AuSbSSe (Amm2)

AuSbSSe was built from CuBiSSe (Amm2; itself made from SnS by substitution) by replacing Bi by Sb, then replacing Cu by Au.

Structure relaxed by PBEsol in the program VASP. Relaxed separately: the machine-learned potential PET-MAD-S 1.6.

Computing times, on virtual CPUs of a shared server
Method | k-points | One run
PBEsol (VASP) | 11×11×11 | 2.1 min on 1 CPU
PET-MAD-S 1.6 | n/a | under 1 s on 1 CPU
One run is the wall time to compute the 4-atom cell from scratch, at fixed geometry with those k-points, plus any analysis of its bands, orbitals and charges, which differs between methods.

A machine-learned potential finds that this structure, once disturbed, distorts and gains at least 124 meV per atom. The density of states is a broadened average over interpolated bands, and can be 20% or more from the value at the Fermi level itself. The formation energy's elemental references include the S8 molecule. The Fermi velocity is from interpolated bands, which at times puts it 10 to 20% too low.

{"space_group": "Amm2 (No. 38)", "abc_angstrom": [3.814, 3.784, 11.784], "angles": [90, 90, 90], "sites": [["S", "2b", 0.5, 0, 0.6588], ["Au", "2b", 0.5, 0, 0.8709], ["Se", "2a", 0, 0, 0.3927], ["Sb", "2a", 0, 0, 0.0777]]}

Formation energy (eV/atom): PBEsol gives −0.038, PET-MAD-S 1.6 gives 0.021
Volume per atom (Å³): PBEsol gives 21.26, PET-MAD-S 1.6 gives 22.09
Density of states at E_F (states/eV per atom): PBEsol gives 0.24
Mean Fermi velocity (10⁵ m/s): PBEsol gives 8.2

It has no band gap in PBEsol.

At 0 K, PET-MAD-S 1.6 finds it unstable, with imaginary vibration at the zone centre (down to 142i cm⁻¹).